TiGe2TaO6 (P4/mmm)

This crystal was derived from ScGe2TaO6 (P4/mmm; itself made from PbHfO3 by substitution) by replacing Sc by Al, then replacing Al by Ti.

Method
Structure relaxed by PBEsol in the program VASP. Relaxed separately: the machine-learned potential MACE-MPA-0.

Computing times, on virtual CPUs of a shared server
Method | k-points | One run
PBEsol (VASP) | 8×8×4 | 2.3 min on 1 CPU
MACE-MPA-0 | n/a | under 1 s on 1 CPU
One run is the wall time to compute the 10-atom cell from scratch, at fixed geometry with those k-points, plus any analysis of its bands, orbitals and charges, which differs between methods.

A machine-learned potential finds that this structure, once disturbed, distorts and gains at least 143 meV per atom. The density of states is a broadened average over interpolated bands, and can be 20% or more from the value at the Fermi level itself.

Properties
Method | Formation energy (eV/atom) | Volume per atom (Å³) | Density of states at E_F (states/eV per atom)
PBEsol | −2.035 | 12.13 | 0.32
MACE-MPA-0 | −2.119 | 12.69 | n/a

It has no band gap in PBEsol, and the states at the Fermi level are mainly Ti d and Ge p.

Stability
At 0 K, MACE-MPA-0 finds it unstable, with imaginary vibration at the zone centre (down to 201i cm⁻¹).

Structure
The crystal is tetragonal (P4/mmm). Its primitive cell in JSON:
{"lattice_angstrom": [[3.9432, 0.0, 0.0], [0.0, 3.9432, 0.0], [0.0, 0.0, 7.8024]], "species": ["O", "O", "O", "O", "O", "O", "Ti", "Ge", "Ge", "Ta"], "fractional": [[0.5, 0.5, 0.7446], [0.0, 0.5, 0.0], [0.5, 0.0, 0.0], [0.5, 0.5, 0.2554], [0.0, 0.5, 0.5], [0.5, 0.0, 0.5], [0.5, 0.5, 0.5], [0.0, 0.0, 0.6934], [0.0, 0.0, 0.3066], [0.5, 0.5, 0.0]]}